Relaxed structures: Nb2Sn3S10

In Nb2Sn3S10, every S atom was replaced by Se or Te. Each began in the structure of Nb2Sn3S10, and the atoms and the lattice relaxed within its symmetry.

Nb2Sn3Se10 (C2/m), relaxed in rVV10:
{"group": "C2/m", "cell": {"a": 34.73, "b": 3.784, "c": 6.028, "beta": 90.11}, "sites": [["Nb", "4i", 0.097, 0.5, 0.9436], ["Se", "4i", 0.0398, 0.5, 0.704], ["Se", "4i", 0.0744, 0, 0.2248], ["Se", "4i", 0.1344, 0, 0.7253], ["Se", "4i", 0.1625, 0.5, 0.24], ["Se", "4i", 0.2329, 0.5, 0.7289], ["Sn", "2a", 0, 0, 0], ["Sn", "4i", 0.2015, 0, 0.0111]]}

Nb2Sn3Te10 (C2/m), relaxed in rVV10:
{"group": "C2/m", "cell": {"a": 38.371, "b": 3.896, "c": 6.396, "beta": 93.43}, "sites": [["Nb", "4i", 0.0987, 0.5, 0.991], ["Sn", "2a", 0, 0, 0], ["Sn", "4i", 0.202, 0, 0.0096], ["Te", "4i", 0.0383, 0.5, 0.722], ["Te", "4i", 0.0704, 0, 0.2619], ["Te", "4i", 0.1286, 0, 0.7337], ["Te", "4i", 0.1595, 0.5, 0.2647], ["Te", "4i", 0.2323, 0.5, 0.7015]]}

Nb2Sn3Se10 (C2/m), held on the lattice of Nb2Sn3S10, relaxed in r2SCAN+D3(BJ):
{"group": "C2/m", "cell": {"a": 32.481, "b": 3.574, "c": 5.801, "beta": 90.25}, "sites": [["Nb", "4i", 0.0986, 0.5, 0.9751], ["Se", "4i", 0.0368, 0.5, 0.7178], ["Se", "4i", 0.07, 0, 0.2573], ["Se", "4i", 0.1332, 0, 0.7222], ["Se", "4i", 0.1628, 0.5, 0.2631], ["Se", "4i", 0.2324, 0.5, 0.7223], ["Sn", "2a", 0, 0, 0], ["Sn", "4i", 0.2007, 0, 0.0086]]}

Nb2Sn3Se10 (C2/m), held on the lattice of Nb2Sn3S10, relaxed in rVV10:
{"group": "C2/m", "cell": {"a": 33.301, "b": 3.624, "c": 5.757, "beta": 90.27}, "sites": [["Nb", "4i", 0.0976, 0.5, 0.9667], ["Se", "4i", 0.0384, 0.5, 0.7015], ["Se", "4i", 0.0714, 0, 0.2592], ["Se", "4i", 0.1336, 0, 0.7181], ["Se", "4i", 0.1618, 0.5, 0.2674], ["Se", "4i", 0.2319, 0.5, 0.7117], ["Sn", "2a", 0, 0, 0], ["Sn", "4i", 0.2013, 0, 0.0154]]}
